Relaxed structures: In5AlN4P2

In In5AlN4P2, every P atom was replaced by As or Sb. Each began in the structure of In5AlN4P2, and the atoms and the lattice relaxed within its symmetry.

In5AlN4As2 (P3m1), relaxed in PBEsol (VASP):
{"group": "P3m1", "cell": {"a": 3.651, "c": 18.834}, "sites": [["Al", "1b", "1/3", "2/3", 0.0169], ["As", "1b", "1/3", "2/3", 0.4389], ["As", "1b", "1/3", "2/3", 0.8038], ["In", "1b", "1/3", "2/3", 0.2966], ["In", "1b", "1/3", "2/3", 0.662], ["In", "1c", "2/3", "1/3", 0.1483], ["In", "1c", "2/3", "1/3", 0.5138], ["In", "1c", "2/3", "1/3", 0.878], ["N", "1b", "1/3", "2/3", 0.116], ["N", "1c", "2/3", "1/3", 0.2643], ["N", "1c", "2/3", "1/3", 0.6281], ["N", "1c", "2/3", "1/3", 0.9935]]}

In5AlN4Sb2 (P3m1), unstable to distortion according to a learned potential, relaxed in PBEsol (VASP):
{"group": "P3m1", "cell": {"a": 3.345, "c": 23.654}, "sites": [["Al", "1b", "1/3", "2/3", 0.0354], ["In", "1b", "1/3", "2/3", 0.2764], ["In", "1b", "1/3", "2/3", 0.6644], ["In", "1c", "2/3", "1/3", 0.1494], ["In", "1c", "2/3", "1/3", 0.5364], ["In", "1c", "2/3", "1/3", 0.919], ["N", "1b", "1/3", "2/3", 0.1142], ["N", "1c", "2/3", "1/3", 0.0131], ["N", "1c", "2/3", "1/3", 0.2397], ["N", "1c", "2/3", "1/3", 0.6279], ["Sb", "1b", "1/3", "2/3", 0.3979], ["Sb", "1b", "1/3", "2/3", 0.7862]]}

In5AlN4As2 (P3m1), held on the lattice of In5AlN4P2, relaxed in r2SCAN (VASP):
{"group": "P3m1", "cell": {"a": 3.659, "c": 18.287}, "sites": [["Al", "1b", "1/3", "2/3", 0.0167], ["As", "1b", "1/3", "2/3", 0.4395], ["As", "1b", "1/3", "2/3", 0.8036], ["In", "1b", "1/3", "2/3", 0.2971], ["In", "1b", "1/3", "2/3", 0.6614], ["In", "1c", "2/3", "1/3", 0.1477], ["In", "1c", "2/3", "1/3", 0.5119], ["In", "1c", "2/3", "1/3", 0.8762], ["N", "1b", "1/3", "2/3", 0.1172], ["N", "1c", "2/3", "1/3", 0.2657], ["N", "1c", "2/3", "1/3", 0.6289], ["N", "1c", "2/3", "1/3", 0.9942]]}

In5AlN4As2 (P3m1), held on the lattice of In5AlN4P2, relaxed in PBEsol (VASP):
{"group": "P3m1", "cell": {"a": 3.635, "c": 18.329}, "sites": [["Al", "1b", "1/3", "2/3", 0.0162], ["As", "1b", "1/3", "2/3", 0.4384], ["As", "1b", "1/3", "2/3", 0.8035], ["In", "1b", "1/3", "2/3", 0.2959], ["In", "1b", "1/3", "2/3", 0.6617], ["In", "1c", "2/3", "1/3", 0.1474], ["In", "1c", "2/3", "1/3", 0.5131], ["In", "1c", "2/3", "1/3", 0.8774], ["N", "1b", "1/3", "2/3", 0.1172], ["N", "1c", "2/3", "1/3", 0.2652], ["N", "1c", "2/3", "1/3", 0.6291], ["N", "1c", "2/3", "1/3", 0.9948]]}
